Relaxed structures: MgInSiN3

In MgInSiN3, one Si atom in 8 was replaced by Al or Ge. All runs used one cell of 48 atoms, in which the atoms and the lattice relaxed.

Al substituting for Si in MgInSiN3 (Cc), 1 in 8, relaxed in r2SCAN:
48
Lattice="0.0072 5.7281 -5.1296 0.0096 -5.7316 -5.1335 -9.9256 0.0021 0.0157" pbc="T T T"
N -1.672 0.656 -9.412
Si -6.64 -1.944 -7.613
Mg -3.253 -1.908 -7.602
In 0.012 -1.861 -7.598
Si -1.677 0.894 -7.644
Mg -8.201 0.96 -7.603
In -4.983 1.009 -7.599
N -5.157 -1.11 -7.21
N -0.187 1.727 -7.239
N -3.063 1.8 -7.162
N -8.007 -1.031 -7.122
N -1.676 -0.696 -6.868
N -6.644 -3.528 -6.82
N -6.642 2.197 -6.825
In -0.01 -3.877 -5.056
Si -6.647 -3.775 -5.055
Si -1.68 -0.895 -5.095
Mg -3.239 1.907 -5.061
Si -6.647 1.957 -5.057
Si -1.679 4.784 -5.059
Mg -3.249 -3.817 -5.04
Mg -8.204 -0.95 -5.037
In -4.975 -1.009 -5.037
In -0.021 1.85 -5.043
In -4.975 4.723 -5.037
Mg -8.207 4.777 -5.036
N -0.196 -1.737 -4.666
N -5.162 1.122 -4.661
N -8.018 -4.679 -4.554
N -5.166 -4.613 -4.638
N -3.058 -1.8 -4.576
N -8.021 1.054 -4.569
N -0.181 3.976 -4.633
N -3.075 3.906 -4.547
N -1.692 0.682 -4.37
N -6.643 -2.189 -4.258
N -6.643 3.538 -4.252
Si -6.653 -1.949 -2.489
Mg -3.235 -1.916 -2.486
In -0.033 -1.862 -2.485
Al -1.689 0.91 -2.499
Mg -8.193 0.962 -2.474
In -4.991 1.019 -2.474
N -5.163 -1.123 -2.086
N -0.102 1.783 -2.074
N -8.034 -1.053 -1.999
N -3.159 1.864 -1.966
N -1.69 -0.771 -1.664

Ge substituting for Si in MgInSiN3 (Cc), 1 in 8, relaxed in r2SCAN:
48
Lattice="0.0047 5.7258 -5.1439 0.0098 -5.7244 -5.1424 -9.9109 0.0044 0.0135" pbc="T T T"
N -1.672 0.667 -9.432
Si -1.68 0.906 -7.657
Si -6.633 -1.944 -7.636
Mg -3.251 -1.895 -7.634
In 0.008 -1.842 -7.629
Mg -8.182 0.955 -7.628
In -4.983 1.004 -7.626
N -0.185 1.729 -7.257
N -5.149 -1.115 -7.225
N -3.066 1.804 -7.179
N -8.001 -1.036 -7.137
N -1.677 -0.684 -6.869
N -6.635 -3.528 -6.835
N -6.634 2.196 -6.84
Si -6.636 -3.771 -5.063
In -4.971 -1.002 -5.055
Mg -8.189 -0.944 -5.057
Si -1.682 -0.911 -5.098
Mg -3.252 1.922 -5.099
In 0.001 1.864 -5.084
Si -6.635 1.958 -5.068
In -4.97 4.725 -5.055
Mg -8.194 4.78 -5.057
Si -1.68 4.792 -5.06
In -0.002 -3.865 -5.041
Mg -3.25 -3.806 -5.028
N -0.192 -1.731 -4.669
N -5.149 1.126 -4.663
N -0.185 3.978 -4.652
N -8.008 -4.672 -4.561
N -5.154 -4.603 -4.649
N -3.059 -1.796 -4.575
N -8.011 1.055 -4.575
N -3.068 3.908 -4.565
N -1.688 0.701 -4.374
N -6.634 -2.183 -4.268
N -6.636 3.542 -4.268
Si -6.639 -1.947 -2.496
Mg -3.25 -1.923 -2.501
In -0.01 -1.87 -2.499
Ge -1.695 0.916 -2.502
Mg -8.178 0.954 -2.489
In -5 1.008 -2.487
N -5.152 -1.12 -2.085
N -0.118 1.774 -2.066
N -8.019 -1.05 -1.999
N -3.145 1.859 -1.955
N -1.688 -0.766 -1.686
